Relaxed structures: NbS2

Sheets with different numbers of (0001) layers were taken from layered NbS2, stacked as in the bulk. Each sheet stands free in vacuum, and its atoms and in-plane lattice relaxed.

A sheet of NbS2 (P63/mmc), 5 layers, relaxed in PBE+D3(BJ) (GPAW):
15
Lattice="3.3015 0 0 -1.6508 2.8592 0 0 0 39.8871" pbc="T T F"
S 0 1.906 6.396
Nb 1.651 0.953 7.971
S 0 1.906 9.531
S 1.651 0.953 12.393
Nb 0 1.906 13.958
S 1.651 0.953 15.521
S 0 1.906 18.379
Nb 1.651 0.953 19.944
S 0 1.906 21.508
S 1.651 0.953 24.366
Nb 0 1.906 25.929
S 1.651 0.953 27.494
S 0 1.906 30.356
Nb 1.651 0.953 31.916
S 0 1.906 33.491
